Relaxed structures: Hg3Zn3Se2Te4

One point defect at a time was put into Hg3Zn3Se2Te4: Se vacancy (next to 4 Zn); Hg vacancy (site 2 of 3); Zn-on-Hg antisite (site 2 of 3). The perfect cell has 24 atoms. Its lattice was held, and the atoms relaxed.

Hg3Zn3Se2Te4 (Pmm2), relaxed in r2SCAN+D3(BJ)-ATM:
{"group": "Pmm2", "cell": {"a": 4.348, "b": 4.363, "c": 18.554}, "sites": [["Hg", "1a", 0, 0, 0.3598], ["Hg", "1d", 0.5, 0.5, 0.1706], ["Hg", "1d", 0.5, 0.5, 0.8196], ["Se", "1b", 0, 0.5, 0.4437], ["Se", "1c", 0.5, 0, 0.5768], ["Te", "1b", 0, 0.5, 0.075], ["Te", "1b", 0, 0.5, 0.7246], ["Te", "1c", 0.5, 0, 0.2651], ["Te", "1c", 0.5, 0, 0.9146], ["Zn", "1a", 0, 0, 0.6453], ["Zn", "1a", 0, 0, 0.9949], ["Zn", "1d", 0.5, 0.5, 0.5099]]}

Hg3Zn3Se2Te4 (Pmm2), relaxed in HSE06:
{"group": "Pmm2", "cell": {"a": 4.385, "b": 4.396, "c": 18.636}, "sites": [["Hg", "1a", 0, 0, 0.3582], ["Hg", "1d", 0.5, 0.5, 0.1708], ["Hg", "1d", 0.5, 0.5, 0.8204], ["Se", "1b", 0, 0.5, 0.4414], ["Se", "1c", 0.5, 0, 0.5769], ["Te", "1b", 0, 0.5, 0.0763], ["Te", "1b", 0, 0.5, 0.7264], ["Te", "1c", 0.5, 0, 0.2645], ["Te", "1c", 0.5, 0, 0.9145], ["Zn", "1a", 0, 0, 0.6462], ["Zn", "1a", 0, 0, 0.9955], ["Zn", "1d", 0.5, 0.5, 0.5089]]}

A neutral Se vacancy (next to 4 Zn) in Hg3Zn3Se2Te4 (Pmm2), 24-atom cell, relaxed in r2SCAN:
23
Lattice="-4.382 4.3673 0 4.382 4.3673 0 0 -4.3673 -18.6445" pbc="T T T"
Zn -0.01 -4.287 -18.499
Zn -0.02 -0.117 -18.488
Te 0.006 2.184 -17.054
Te -0.322 -2.188 -16.902
Hg -2.311 2.145 -15.52
Hg 1.512 2.328 -14.693
Te 2.103 -0.081 -13.428
Te -2.52 0.343 -13.267
Zn 3.964 1.436 -12.131
Zn -0.125 -0.241 -11.92
Se 0.227 1.936 -10.882
Zn 2.507 2.687 -10.389
Zn -1.324 1.977 -9.094
Se -1.951 4.194 -8.45
Se 2.261 4.178 -8.422
Hg 0.177 -0.524 -7.105
Hg -0.304 4.066 -6.4
Te 0.064 1.756 -4.966
Te 0.141 6.413 -4.955
Hg 2.247 2.258 -3.275
Hg -2.005 2.198 -3.089
Te 2.174 4.318 -1.365
Te -2.186 4.422 -1.389

A neutral Se vacancy (next to 4 Zn) in Hg3Zn3Se2Te4 (Pmm2), 24-atom cell, relaxed in PBEsol:
23
Lattice="-4.3554 4.3282 0 4.3554 4.3282 0 0 -4.3282 -18.4987" pbc="T T T"
Zn -0.044 -0.08 -18.351
Zn 4.297 0.076 -18.336
Te -0.049 2.158 -16.912
Te -0.213 -2.153 -16.729
Hg -2.211 2.05 -15.188
Hg 1.827 2.131 -14.833
Te 2.043 -0.145 -13.245
Te -2.59 0.139 -13.17
Zn 3.923 1.358 -11.946
Zn -0.266 -0.26 -11.834
Se 0.154 1.946 -10.857
Zn 2.454 2.326 -10.074
Zn -1.403 2.06 -9.09
Se -1.976 4.304 -8.422
Se 2.303 4.18 -8.328
Hg 0.234 -0.153 -6.824
Hg 0.061 4.182 -6.691
Te 0.024 2.001 -4.959
Te 0.08 6.404 -4.978
Hg 2.218 2.128 -3.226
Hg -2.163 2.125 -3.131
Te -2.215 4.322 -1.372
Te 2.144 4.261 -1.376

A neutral Se vacancy (next to 4 Zn) in Hg3Zn3Se2Te4 (Pmm2), 24-atom cell, relaxed in r2SCAN+D3(BJ)-ATM:
23
Lattice="-4.3625 4.3481 0 4.3625 4.3481 0 0 -4.3481 -18.5543" pbc="T T T"
Zn -0.013 -4.265 -18.403
Zn -0.025 -0.12 -18.395
Te 0.01 2.17 -16.969
Te -0.323 -2.179 -16.801
Hg -2.292 2.119 -15.427
Hg 1.519 2.283 -14.618
Te 2.106 -0.108 -13.335
Te -2.499 0.313 -13.19
Zn 3.969 1.4 -12.038
Zn -0.121 -0.271 -11.837
Se 0.217 1.926 -10.84
Zn 2.497 2.636 -10.308
Zn -1.351 1.995 -9.074
Se -1.964 4.219 -8.444
Se 2.224 4.18 -8.386
Hg 0.159 -0.475 -7.066
Hg -0.289 4.053 -6.424
Te 0.064 1.77 -4.951
Te 0.155 6.386 -4.958
Hg 2.261 2.264 -3.28
Hg -2 2.202 -3.074
Te 2.162 4.302 -1.361
Te -2.18 4.42 -1.384

A neutral Hg vacancy (site 2 of 3) in Hg3Zn3Se2Te4 (Pmm2), 24-atom cell, relaxed in r2SCAN:
23
Lattice="-4.382 4.3673 0 4.382 4.3673 0 0 -4.3673 -18.6445" pbc="T T T"
Zn 0 0 -18.615
Zn 0 4.367 -18.428
Te 0 -2.142 -17.022
Te 0 2.142 -17.022
Hg -2.191 2.184 -15.251
Hg 2.191 2.184 -15.251
Te -2.202 0 -13.476
Te 2.202 0 -13.476
Zn 0 0 -12.016
Zn 0 4.367 -11.982
Se 0 -2.169 -10.715
Se 0 2.169 -10.715
Zn -2.191 2.184 -9.428
Zn 2.191 2.184 -9.428
Se -1.952 4.367 -8.123
Se 1.952 4.367 -8.123
Hg 0 0 -7.8
Te 0 2.97 -4.87
Te 0 5.764 -4.87
Hg -2.191 2.184 -3.17
Hg 2.191 2.184 -3.17
Te -2.272 4.367 -1.361
Te 2.272 4.367 -1.361

A neutral Hg vacancy (site 2 of 3) in Hg3Zn3Se2Te4 (Pmm2), 24-atom cell, relaxed in PBEsol:
23
Lattice="-4.3554 4.3282 0 4.3554 4.3282 0 0 -4.3282 -18.4987" pbc="T T T"
Zn 0 0 -18.494
Zn 0 4.328 -18.297
Te 0 -2.119 -16.897
Te 0 2.119 -16.897
Hg -2.178 2.164 -15.141
Hg 2.178 2.164 -15.141
Te -2.189 0 -13.374
Te 2.189 0 -13.374
Zn 0 0 -11.917
Zn 0 4.328 -11.885
Se 0 -2.15 -10.613
Se 0 2.15 -10.613
Zn -2.178 2.164 -9.326
Zn 2.178 2.164 -9.326
Se -1.926 4.328 -8.014
Se 1.926 4.328 -8.014
Hg 0 0 -7.72
Te 0 2.933 -4.85
Te 0 5.724 -4.85
Hg -2.178 2.164 -3.171
Hg 2.178 2.164 -3.171
Te -2.262 4.328 -1.373
Te 2.262 4.328 -1.373

A neutral Hg vacancy (site 2 of 3) in Hg3Zn3Se2Te4 (Pmm2), 24-atom cell, relaxed in r2SCAN+D3(BJ)-ATM:
23
Lattice="-4.3625 4.3481 0 4.3625 4.3481 0 0 -4.3481 -18.5543" pbc="T T T"
Zn 0 0 -18.548
Zn 0 4.348 -18.352
Te 0 -2.13 -16.95
Te 0 2.13 -16.95
Hg -2.181 2.174 -15.178
Hg 2.181 2.174 -15.178
Te -2.193 0 -13.402
Te 2.193 0 -13.402
Zn 0 0 -11.943
Zn 0 4.348 -11.906
Se 0 -2.159 -10.641
Se 0 2.159 -10.641
Zn -2.181 2.174 -9.354
Zn 2.181 2.174 -9.354
Se -1.935 4.348 -8.048
Se 1.935 4.348 -8.048
Hg 0 0 -7.709
Te 0 2.95 -4.893
Te 0 5.747 -4.893
Hg -2.181 2.174 -3.191
Hg 2.181 2.174 -3.191
Te -2.264 4.348 -1.38
Te 2.264 4.348 -1.38

A neutral Hg vacancy (site 2 of 3) in Hg3Zn3Se2Te4 (Pmm2), 24-atom cell, relaxed in HSE06:
23
Lattice="-4.396 4.3847 0 4.396 4.3847 0 0 -4.3847 -18.6357" pbc="T T T"
Zn 0 0 -18.598
Zn 0 4.385 -18.407
Te 0 -2.15 -17.001
Te 0 2.15 -17.001
Hg -2.198 2.192 -15.253
Hg 2.198 2.192 -15.253
Te -2.209 0 -13.505
Te 2.209 0 -13.505
Zn 0 0 -12.036
Zn 0 4.385 -12.002
Se 0 -2.178 -10.732
Se 0 2.178 -10.732
Zn -2.198 2.192 -9.436
Zn 2.198 2.192 -9.436
Se -1.971 4.385 -8.123
Se 1.971 4.385 -8.123
Hg 0 0 -7.82
Te 0 2.999 -4.807
Te 0 5.77 -4.807
Hg -2.198 2.192 -3.134
Hg 2.198 2.192 -3.134
Te -2.283 4.385 -1.358
Te 2.283 4.385 -1.358

A neutral Zn-on-Hg antisite (site 2 of 3) in Hg3Zn3Se2Te4 (Pmm2), 24-atom cell, relaxed in r2SCAN:
24
Lattice="-4.382 4.3673 0 4.382 4.3673 0 0 -4.3673 -18.6445" pbc="T T T"
Zn 0 0 -18.619
Zn 0 4.367 -18.586
Te 0 -2.176 -17.083
Te 0 2.176 -17.083
Hg -2.191 2.184 -15.285
Hg 2.191 2.184 -15.285
Te -2.198 0 -13.491
Te 2.198 0 -13.491
Zn 0 0 -12.001
Zn 0 4.367 -11.973
Se 0 -2.165 -10.685
Se 0 2.165 -10.685
Zn -2.191 2.184 -9.405
Zn 2.191 2.184 -9.405
Se -2.095 4.367 -8.136
Se 2.095 4.367 -8.136
Zn 0 4.367 -6.794
Hg 0 0 -6.593
Te 0 2.334 -5.066
Te 0 6.4 -5.066
Hg -2.191 2.184 -3.28
Hg 2.191 2.184 -3.28
Te -2.206 4.367 -1.476
Te 2.206 4.367 -1.476

A neutral Zn-on-Hg antisite (site 2 of 3) in Hg3Zn3Se2Te4 (Pmm2), 24-atom cell, relaxed in PBEsol:
24
Lattice="-4.3554 4.3282 0 4.3554 4.3282 0 0 -4.3282 -18.4987" pbc="T T T"
Zn 0 0 -18.477
Zn 0 4.328 -18.442
Te 0 -2.156 -16.945
Te 0 2.156 -16.945
Hg -2.178 2.164 -15.172
Hg 2.178 2.164 -15.172
Te -2.185 0 -13.394
Te 2.185 0 -13.394
Zn 0 0 -11.915
Zn 0 4.328 -11.886
Se 0 -2.147 -10.604
Se 0 2.147 -10.604
Zn -2.178 2.164 -9.333
Zn 2.178 2.164 -9.333
Se -2.087 4.328 -8.062
Se 2.087 4.328 -8.062
Zn 0 4.328 -6.727
Hg 0 0 -6.554
Te 0 2.309 -5.013
Te 0 6.347 -5.013
Hg -2.178 2.164 -3.255
Hg 2.178 2.164 -3.255
Te -2.193 4.328 -1.463
Te 2.193 4.328 -1.463

A neutral Zn-on-Hg antisite (site 2 of 3) in Hg3Zn3Se2Te4 (Pmm2), 24-atom cell, relaxed in r2SCAN+D3(BJ)-ATM:
24
Lattice="-4.3625 4.3481 0 4.3625 4.3481 0 0 -4.3481 -18.5543" pbc="T T T"
Zn 0 0 -18.531
Zn 0 4.348 -18.494
Te 0 -2.165 -17
Te 0 2.165 -17
Hg -2.181 2.174 -15.21
Hg 2.181 2.174 -15.21
Te -2.189 0 -13.422
Te 2.189 0 -13.422
Zn 0 0 -11.941
Zn 0 4.348 -11.91
Se 0 -2.155 -10.631
Se 0 2.155 -10.631
Zn -2.181 2.174 -9.361
Zn 2.181 2.174 -9.361
Se -2.086 4.348 -8.1
Se 2.086 4.348 -8.1
Zn 0 4.348 -6.763
Hg 0 0 -6.567
Te 0 2.325 -5.044
Te 0 6.371 -5.044
Hg -2.181 2.174 -3.265
Hg 2.181 2.174 -3.265
Te -2.197 4.348 -1.468
Te 2.197 4.348 -1.468

A neutral Zn-on-Hg antisite (site 2 of 3) in Hg3Zn3Se2Te4 (Pmm2), 24-atom cell, relaxed in HSE06:
24
Lattice="-4.396 4.3847 0 4.396 4.3847 0 0 -4.3847 -18.6357" pbc="T T T"
Zn 0 0 -18.612
Zn 0 4.385 -18.583
Te 0 -2.186 -17.068
Te 0 2.186 -17.068
Hg -2.198 2.192 -15.291
Hg 2.198 2.192 -15.291
Te -2.204 0 -13.518
Te 2.204 0 -13.518
Zn 0 0 -12.013
Zn 0 4.385 -11.99
Se 0 -2.177 -10.689
Se 0 2.177 -10.689
Zn -2.198 2.192 -9.394
Zn 2.198 2.192 -9.394
Se -2.112 4.385 -8.108
Se 2.112 4.385 -8.108
Zn 0 4.385 -6.757
Hg 0 0 -6.575
Te 0 2.326 -5.037
Te 0 6.443 -5.037
Hg -2.198 2.192 -3.271
Hg 2.198 2.192 -3.271
Te -2.211 4.385 -1.49
Te 2.211 4.385 -1.49
